Computed properties of Ti2Ta2Ru2Co3Ni3 (P1)

This crystal was built from TiTaRuCo3 (R3m; itself made from TaCo2 by substitution) by making a 1 + 1 superlattice of Co and Ni (0001) planes ({111} on the underlying cubic axes), then rearranging the Ni and Co atoms into a pattern of space group P1.

r2SCAN: meta-GGA DFT (our DFT code), gave the structure
HSE06: hybrid DFT (our DFT code), at the r2SCAN geometry
PBEsol: plane-wave DFT (our DFT code), relaxed for itself

Computing times, on virtual CPUs of a shared AMD EPYC server
Method | k-points | One run
r2SCAN (our DFT code) | 8×8×8 | 2.9 min on 4 CPUs
r2SCAN (GPAW) | 8×8×8 | not given
PBEsol (our DFT code) | 8×8×8 | 2 min on 4 CPUs
r2SCAN+rVV10 (our DFT code) | 8×8×8 | 2.5 min on 4 CPUs
HSE06 (our DFT code) | 8×8×8 | 3.2 min on 16 CPUs
HSE12s (our DFT code) | 8×8×8 | 6.2 min on 16 CPUs
One run is the wall time to compute the 12-atom cell from scratch, at fixed geometry with those k-points, plus any analysis of its bands, orbitals and charges, which differs between methods.

The properties listed below are for a state with no moment on Co or Ni. HSE06 tends to make a metal's bands too wide and its moments too large, so a GGA is often nearer to measurement. The density of states is a broadened average over interpolated bands, and can be 20% or more from the value at the Fermi level itself.

The crystal is triclinic (P1). Its primitive cell in extended XYZ format, in Å:
12
Lattice="2.3689 -4.0986 0.004 -4.7248 0.0075 -0.002 -2.368 1.3744 -8.0742" pbc="T T T"
Ti -4.718 -2.705 -8.045
Ti -2.384 -1.341 -3.971
Ni -1.168 -0.736 -6.512
Ni -1.195 -3.501 -2.451
Ni -3.517 -0.811 -6.412
Co 1.178 -3.501 -2.403
Co -2.271 -2.824 -6.847
Co -0.016 -1.457 -2.807
Ru -4.776 0.253 -4.57
Ru -0.025 -2.503 -0.532
Ta -0.012 -2.69 -5.045
Ta -2.342 -1.318 -1.047

Property | r2SCAN | HSE06 | PBEsol
Formation energy (eV/atom) | −0.193 | n/a | −0.275
Volume per atom (Å³) | 13.01 | n/a | 12.85
Density of states within 0.4 eV of E_F (states/eV per atom) | 1.08 | 0.77 | 1.13

It has no band gap in r2SCAN. It has none in HSE06 or HSE12s either.

At 0 K, the machine-learned potential MACE-MPA-0 finds no imaginary vibration in a supercell of 48 atoms.